Relaxed structures: Pd13Ag3

In Pd13Ag3, one Pd atom in 26 (site 5 of 7) was replaced by Li, Cu or Au. All runs used one cell of 32 atoms, in which the atoms and the lattice relaxed.

Pd13Ag3 (Amm2), relaxed in r2SCAN:
{"group": "Amm2", "cell": {"a": 7.86, "b": 7.957, "c": 7.844}, "sites": [["Ag", "2b", 0.5, 0, 0.5013], ["Ag", "4c", 0.2491, 0, 0.2518], ["Pd", "2a", 0, 0, 0.504], ["Pd", "2a", 0, 0, 0.9999], ["Pd", "2b", 0.5, 0, 0.9996], ["Pd", "4c", 0.2495, 0, 0.7513], ["Pd", "4d", 0, 0.2469, 0.7512], ["Pd", "4e", 0.5, 0.2466, 0.7513], ["Pd", "8f", 0.249, 0.2476, 0.0015]]}

Pd13Ag3 (Amm2), relaxed in PBEsol:
{"group": "Amm2", "cell": {"a": 7.792, "b": 7.862, "c": 7.793}, "sites": [["Ag", "2b", 0.5, 0, 0.5009], ["Ag", "4c", 0.2492, 0, 0.2519], ["Pd", "2a", 0, 0, 0], ["Pd", "2a", 0, 0, 0.5038], ["Pd", "2b", 0.5, 0, 0.9997], ["Pd", "4c", 0.2495, 0, 0.7514], ["Pd", "4d", 0, 0.2467, 0.7513], ["Pd", "4e", 0.5, 0.2463, 0.7512], ["Pd", "8f", 0.2488, 0.2475, 0.0015]]}

Li substituting for Pd (site 5 of 7) in Pd13Ag3 (Amm2), 1 in 26, relaxed in r2SCAN:
32
Lattice="0 0.0044 -7.9365 -7.7848 0 0 0 7.9067 -0.0045" pbc="T T T"
Pd -3.892 0.018 -7.914
Pd 0 0.021 -7.921
Pd -5.869 0.035 -5.962
Pd -1.916 0.035 -5.962
Li 0 1.934 -5.968
Pd -3.892 1.959 -5.96
Ag -5.872 3.934 -5.97
Ag -1.913 3.934 -5.97
Pd -3.892 5.949 -5.966
Pd 0 5.96 -5.968
Ag -3.892 0.006 -3.99
Pd 0 0.026 -4.015
Pd -5.872 1.997 -3.991
Pd -1.913 1.997 -3.991
Pd -3.892 3.946 -3.978
Pd 0 3.94 -3.975
Pd -5.859 5.916 -3.993
Pd -1.926 5.916 -3.993
Ag -5.845 0.003 -1.997
Ag -1.939 0.003 -1.997
Pd -3.892 2.008 -1.997
Pd 0 2.001 -1.992
Pd -5.846 3.95 -1.998
Pd -1.939 3.95 -1.998
Pd -3.892 5.9 -1.997
Pd 0 5.91 -1.997
Pd -5.871 1.955 -0.001
Pd -1.914 1.955 -0.001
Ag -3.892 3.946 -0.007
Pd 0 3.938 -0.03
Pd -5.856 5.951 -0.007
Pd -1.929 5.951 -0.007

Li substituting for Pd (site 5 of 7) in Pd13Ag3 (Amm2), 1 in 26, relaxed in PBEsol:
32
Lattice="0 0.0034 -7.8564 -7.735 0 0 0 7.8236 -0.0034" pbc="T T T"
Pd -3.867 0.013 -7.834
Pd 0 0.017 -7.843
Pd -5.83 0.032 -5.903
Pd -1.905 0.032 -5.903
Pd -3.867 1.936 -5.899
Li 0 1.928 -5.908
Ag -5.835 3.89 -5.91
Ag -1.9 3.89 -5.91
Pd -3.867 5.885 -5.905
Pd 0 5.896 -5.907
Pd 0 0.021 -3.973
Pd -5.82 5.853 -3.953
Pd -1.915 5.853 -3.953
Ag -3.867 0.004 -3.947
Pd -5.831 1.974 -3.947
Pd -1.904 1.974 -3.947
Pd -3.867 3.906 -3.937
Pd 0 3.901 -3.93
Ag -5.807 0.001 -1.978
Ag -1.928 0.001 -1.978
Pd -3.867 1.986 -1.976
Pd 0 1.978 -1.973
Pd -5.807 3.91 -1.978
Pd -1.928 3.91 -1.978
Pd -3.867 5.837 -1.975
Pd 0 5.85 -1.977
Pd -5.83 1.935 -0.005
Pd -1.905 1.935 -0.005
Ag -3.867 3.905 -0.003
Pd 0 3.901 -0.035
Pd -5.817 5.888 -0.006
Pd -1.918 5.888 -0.006

Cu substituting for Pd (site 5 of 7) in Pd13Ag3 (Amm2), 1 in 26, relaxed in r2SCAN:
32
Lattice="0 0.0043 -7.8964 -7.7994 0 0 0 7.9197 -0.0044" pbc="T T T"
Pd -3.9 0.015 -7.878
Pd 0 0.023 -7.879
Pd -5.884 1.965 -7.891
Pd -1.915 1.965 -7.891
Pd -5.881 0.036 -5.932
Pd -1.919 0.036 -5.932
Cu 0 1.943 -5.936
Pd -3.9 1.961 -5.931
Ag -5.882 3.94 -5.94
Ag -1.918 3.94 -5.94
Pd -3.9 5.964 -5.936
Pd 0 5.969 -5.937
Ag -3.9 0.006 -3.967
Pd 0 0.025 -3.995
Pd -5.885 1.999 -3.978
Pd -1.915 1.999 -3.978
Pd 0 3.941 -3.965
Pd -3.9 3.955 -3.957
Pd -5.866 5.924 -3.971
Pd -1.933 5.924 -3.971
Ag -5.858 0.003 -1.987
Ag -1.942 0.003 -1.987
Pd -3.9 2.01 -1.987
Pd 0 2.007 -1.983
Pd -5.856 3.957 -1.988
Pd -1.943 3.957 -1.988
Pd -3.9 5.91 -1.987
Pd 0 5.914 -1.986
Pd 0 3.941 -0.021
Ag -3.9 3.954 -0.007
Pd -5.864 5.961 -0.008
Pd -1.935 5.961 -0.008

Cu substituting for Pd (site 5 of 7) in Pd13Ag3 (Amm2), 1 in 26, relaxed in PBEsol:
32
Lattice="0 0.0031 -7.8216 -7.75 0 0 0 7.8322 -0.0031" pbc="T T T"
Pd -3.875 0.012 -7.804
Pd 0 0.02 -7.806
Pd -5.844 1.941 -7.82
Pd -1.906 1.941 -7.82
Pd -5.842 0.032 -5.876
Pd -1.908 0.032 -5.876
Pd -3.875 1.936 -5.874
Cu 0 1.928 -5.88
Ag -5.843 3.896 -5.884
Ag -1.906 3.896 -5.884
Pd -3.875 5.898 -5.879
Pd 0 5.902 -5.88
Pd 0 0.022 -3.956
Ag -3.875 0.004 -3.927
Pd -5.844 1.976 -3.937
Pd -1.906 1.976 -3.937
Pd -3.875 3.912 -3.919
Pd 0 3.9 -3.924
Pd -5.828 5.858 -3.933
Pd -1.922 5.858 -3.933
Ag -5.819 0.002 -1.969
Ag -1.931 0.002 -1.969
Pd -3.875 1.988 -1.966
Pd 0 1.984 -1.965
Pd -5.818 3.914 -1.969
Pd -1.932 3.914 -1.969
Pd -3.875 5.843 -1.966
Pd 0 5.85 -1.968
Ag -3.875 3.911 -0.004
Pd 0 3.9 -0.024
Pd -5.827 5.895 -0.007
Pd -1.923 5.895 -0.007

Au substituting for Pd (site 5 of 7) in Pd13Ag3 (Amm2), 1 in 26, relaxed in r2SCAN:
32
Lattice="0 0.0005 -7.871 -7.8603 0 0 0 7.9713 -0.0005" pbc="T T T"
Pd -3.93 7.97 -7.864
Pd -3.93 1.967 -5.912
Au 0 1.977 -5.916
Ag -5.894 3.994 -5.918
Ag -1.966 3.994 -5.918
Pd -3.93 6.002 -5.915
Pd 0 6.004 -5.914
Pd -5.894 7.965 -5.914
Pd -1.966 7.965 -5.914
Pd 0 7.957 -3.953
Pd -5.891 2.014 -3.93
Pd -1.969 2.014 -3.93
Pd -3.93 3.99 -3.93
Pd 0 3.995 -3.923
Pd -5.901 5.959 -3.947
Pd -1.959 5.959 -3.947
Ag -3.93 7.969 -3.949
Pd -3.93 2.019 -1.979
Pd 0 2.016 -1.976
Pd -5.897 3.99 -1.978
Pd -1.964 3.99 -1.978
Pd -3.93 5.951 -1.978
Pd 0 5.955 -1.978
Ag -5.898 7.967 -1.983
Ag -1.962 7.967 -1.983
Pd -5.89 1.972 -0.029
Pd -1.97 1.972 -0.029
Ag -3.93 3.987 -0.013
Pd 0 3.998 -0.046
Pd -5.901 5.998 -0.013
Pd -1.96 5.998 -0.013
Pd 0 7.959 -0.013

Au substituting for Pd (site 5 of 7) in Pd13Ag3 (Amm2), 1 in 26, relaxed in PBEsol:
32
Lattice="0 -0.0002 -7.813 -7.7978 0 0 0 7.8751 0.0002" pbc="T T T"
Pd -3.899 7.873 -7.806
Pd -3.899 1.939 -5.868
Au 0 1.954 -5.873
Ag -5.846 3.945 -5.875
Ag -1.952 3.945 -5.875
Pd -3.899 5.931 -5.87
Pd 0 5.933 -5.871
Pd -5.846 7.867 -5.87
Pd -1.952 7.867 -5.87
Pd -5.846 1.989 -3.902
Pd -1.952 1.989 -3.902
Pd -3.899 3.94 -3.902
Pd 0 3.947 -3.894
Pd -5.856 5.887 -3.918
Pd -1.942 5.887 -3.918
Ag -3.899 7.872 -3.915
Pd 0 7.862 -3.924
Pd -3.899 1.997 -1.963
Pd 0 1.993 -1.963
Pd -5.849 3.941 -1.963
Pd -1.948 3.941 -1.963
Pd -3.899 5.876 -1.962
Pd 0 5.883 -1.964
Ag -5.85 7.871 -1.968
Ag -1.948 7.871 -1.968
Pd -5.845 1.948 -0.028
Pd -1.953 1.948 -0.028
Ag -3.899 3.939 -0.009
Pd 0 3.95 -0.044
Pd -5.855 5.927 -0.012
Pd -1.943 5.927 -0.012
Pd 0 7.863 -0.013
